Relaxed structures: K2LuInO4

In K2LuInO4, every In atom was replaced by Al or Ga. Each began in the structure of K2LuInO4, and the atoms and the lattice relaxed within its symmetry.

K2LuInO4 (P2/m), relaxed in optB88-vdW (SIESTA):
{"group": "P2/m", "cell": {"a": 5.843, "b": 3.382, "c": 6.458, "beta": 107.88}, "sites": [["In", "1g", 0.5, 0, 0.5], ["K", "1a", 0, 0, 0], ["K", "1e", 0.5, 0.5, 0], ["Lu", "1f", 0, 0.5, 0.5], ["O", "2m", 0.2266, 0, 0.6911], ["O", "2n", 0.2701, 0.5, 0.3091]]}

K2LuAlO4 (P2/m), relaxed in PBEsol (our DFT code):
{"group": "P2/m", "cell": {"a": 5.466, "b": 3.178, "c": 6.33, "beta": 106.85}, "sites": [["Al", "1g", 0.5, 0, 0.5], ["K", "1a", 0, 0, 0], ["K", "1e", 0.5, 0.5, 0], ["Lu", "1f", 0, 0.5, 0.5], ["O", "2m", 0.2563, 0, 0.6768], ["O", "2n", 0.2962, 0.5, 0.3255]]}

K2LuAlO4 (P2/m), relaxed in optB88-vdW (SIESTA):
{"group": "P2/m", "cell": {"a": 5.539, "b": 3.22, "c": 6.37, "beta": 106.92}, "sites": [["Al", "1g", 0.5, 0, 0.5], ["K", "1a", 0, 0, 0], ["K", "1e", 0.5, 0.5, 0], ["Lu", "1f", 0, 0.5, 0.5], ["O", "2m", 0.2548, 0, 0.6789], ["O", "2n", 0.2951, 0.5, 0.3241]]}

K2LuGaO4 (P2/m), relaxed in PBEsol (our DFT code):
{"group": "P2/m", "cell": {"a": 5.537, "b": 3.228, "c": 6.366, "beta": 107.18}, "sites": [["Ga", "1g", 0.5, 0, 0.5], ["K", "1a", 0, 0, 0], ["K", "1e", 0.5, 0.5, 0], ["Lu", "1f", 0, 0.5, 0.5], ["O", "2m", 0.2451, 0, 0.683], ["O", "2n", 0.29, 0.5, 0.3212]]}

K2LuGaO4 (P2/m), relaxed in optB88-vdW (SIESTA):
{"group": "P2/m", "cell": {"a": 5.625, "b": 3.273, "c": 6.404, "beta": 107.35}, "sites": [["Ga", "1g", 0.5, 0, 0.5], ["K", "1a", 0, 0, 0], ["K", "1e", 0.5, 0.5, 0], ["Lu", "1f", 0, 0.5, 0.5], ["O", "2m", 0.2424, 0, 0.686], ["O", "2n", 0.2876, 0.5, 0.3188]]}

K2LuGaO4 (P2/m), held on the lattice of K2LuInO4, relaxed in r2SCAN (our DFT code):
{"group": "P2/m", "cell": {"a": 5.774, "b": 3.343, "c": 6.466, "beta": 107.61}, "sites": [["Ga", "1g", 0.5, 0, 0.5], ["K", "1a", 0, 0, 0], ["K", "1e", 0.5, 0.5, 0], ["Lu", "1f", 0, 0.5, 0.5], ["O", "2m", 0.2436, 0, 0.674], ["O", "2n", 0.2901, 0.5, 0.326]]}

K2LuGaO4 (P2/m), held on the lattice of K2LuInO4, relaxed in PBEsol (our DFT code):
{"group": "P2/m", "cell": {"a": 5.762, "b": 3.336, "c": 6.429, "beta": 107.73}, "sites": [["Ga", "1g", 0.5, 0, 0.5], ["K", "1a", 0, 0, 0], ["K", "1e", 0.5, 0.5, 0], ["Lu", "1f", 0, 0.5, 0.5], ["O", "2m", 0.2418, 0, 0.6763], ["O", "2n", 0.2894, 0.5, 0.325]]}

K2LuGaO4 (P2/m), held on the lattice of K2LuInO4, relaxed in optB88-vdW (SIESTA):
{"group": "P2/m", "cell": {"a": 5.843, "b": 3.382, "c": 6.458, "beta": 107.88}, "sites": [["Ga", "1g", 0.5, 0, 0.5], ["K", "1a", 0, 0, 0], ["K", "1e", 0.5, 0.5, 0], ["Lu", "1f", 0, 0.5, 0.5], ["O", "2m", 0.2388, 0, 0.6808], ["O", "2n", 0.2867, 0.5, 0.322]]}
